Relaxed structures: SnSbF

In SnSbF, every Sb atom was replaced by P or Bi. Each began in the structure of SnSbF, and the atoms and the lattice relaxed within its symmetry.

SnSbF (P-6m2), unstable to distortion according to a learned potential, relaxed in PBEsol (GPAW):
{"group": "P-6m2", "cell": {"a": 4.509, "c": 3.413}, "sites": [["F", "1f", "2/3", "1/3", 0.5], ["Sb", "1c", "1/3", "2/3", 0], ["Sn", "1b", 0, 0, 0.5]]}

SnBiF (P-6m2), held on the lattice of SnSbF, relaxed in PBEsol (GPAW):
{"group": "P-6m2", "cell": {"a": 4.508, "c": 3.414}, "sites": [["Bi", "1c", "1/3", "2/3", 0], ["F", "1f", "2/3", "1/3", 0.5], ["Sn", "1b", 0, 0, 0.5]]}
